Relaxed structures: Sc7InN8

In Sc7InN8, one Sc atom in 21 (site 4 of 4) was replaced by Y or Hf. All runs used one cell of 48 atoms, in which the atoms and the lattice relaxed.

Y substituting for Sc (site 4 of 4) in Sc7InN8 (C2/m), 1 in 21, relaxed in PBE:
48
Lattice="5.3271 -4.8379 0.0075 -5.3271 -4.8379 -0.0075 1.9218 0 -11.0058" pbc="T T T"
N 0.466 -8.064 -10.339
N 0.473 -4.838 -10.34
N 0.466 -1.612 -10.339
Sc -0.989 -6.461 -9.669
Sc -0.989 -3.215 -9.669
Sc 4.337 -4.838 -9.648
N 2.88 -6.445 -8.961
N -2.471 -4.838 -9.022
N 2.88 -3.23 -8.961
Sc 1.417 -8.055 -8.303
Sc 1.456 -4.838 -8.308
Sc 1.417 -1.62 -8.303
N -0.004 -6.496 -7.681
N -0.004 -3.18 -7.681
N 5.285 -4.838 -7.635
Sc 3.854 -6.426 -6.896
Y -1.457 -4.838 -6.882
Sc 3.854 -3.25 -6.896
N 2.436 -8.012 -6.199
N 2.482 -4.838 -6.238
N 2.436 -1.664 -6.199
In 0.974 -6.457 -5.488
In 6.274 -4.838 -5.484
In 0.974 -3.219 -5.488
N -0.567 -8.063 -4.769
N -0.567 -1.612 -4.769
N -0.532 -4.838 -4.699
Sc -1.933 -6.468 -4.076
Sc 3.397 -4.838 -4.093
Sc -1.933 -3.208 -4.076
N -3.37 -4.838 -3.362
N 1.963 -6.449 -3.349
N 1.963 -3.227 -3.349
Sc 0.491 -8.067 -2.719
Sc 0.496 -4.838 -2.717
Sc 0.491 -1.609 -2.719
N 4.371 -4.838 -2.055
N -0.957 -6.455 -2.047
N -0.957 -3.221 -2.047
Sc 2.911 -6.447 -1.358
Sc -2.417 -4.838 -1.366
Sc 2.911 -3.229 -1.358
N 1.452 -8.059 -0.687
N 1.454 -4.838 -0.671
N 1.452 -1.616 -0.687
Sc 0 -6.449 -0.009
Sc 5.327 -4.838 0.001
Sc 0 -3.226 -0.009

Hf substituting for Sc (site 4 of 4) in Sc7InN8 (C2/m), 1 in 21, relaxed in PBE:
48
Lattice="5.3139 -4.819 0.0036 -5.3139 -4.819 -0.0036 1.925 0 -10.9498" pbc="T T T"
N 0.476 -8.031 -10.267
N 0.474 -4.819 -10.276
N 0.476 -1.607 -10.267
Sc -0.976 -6.434 -9.621
Sc 4.337 -4.819 -9.599
Sc -0.976 -3.203 -9.621
N 2.871 -6.423 -8.903
N -2.424 -4.819 -8.871
N 2.871 -3.215 -8.903
Sc 1.429 -8.023 -8.254
Sc 1.455 -4.819 -8.262
Sc 1.429 -1.615 -8.254
N -0.05 -6.404 -7.583
N 5.28 -4.819 -7.589
N -0.05 -3.234 -7.583
Sc 3.853 -6.407 -6.868
Hf -1.456 -4.819 -6.877
Sc 3.853 -3.231 -6.868
N 2.49 -8.052 -6.211
N 2.472 -4.819 -6.195
N 2.49 -1.586 -6.211
In 0.981 -6.434 -5.455
In 6.249 -4.819 -5.452
In 0.981 -3.204 -5.455
N -0.549 -8.026 -4.755
N -0.563 -4.819 -4.791
N -0.549 -1.612 -4.755
Sc -1.927 -6.431 -4.062
Sc 3.388 -4.819 -4.074
Sc -1.927 -3.207 -4.062
N 1.962 -6.426 -3.357
N -3.354 -4.819 -3.362
N 1.962 -3.212 -3.357
Sc 0.485 -8.032 -2.702
Sc 0.487 -4.819 -2.697
Sc 0.485 -1.606 -2.702
N -0.95 -6.424 -2.053
N -0.95 -3.214 -2.053
N 4.366 -4.819 -2.037
Sc 2.9 -6.422 -1.352
Sc -2.414 -4.819 -1.355
Sc 2.9 -3.216 -1.352
N 1.449 -8.033 -0.672
N 1.45 -4.819 -0.685
N 1.449 -1.605 -0.672
Sc -0.001 -6.423 -0.004
Sc 5.31 -4.819 -0.005
Sc -0.001 -3.214 -0.004
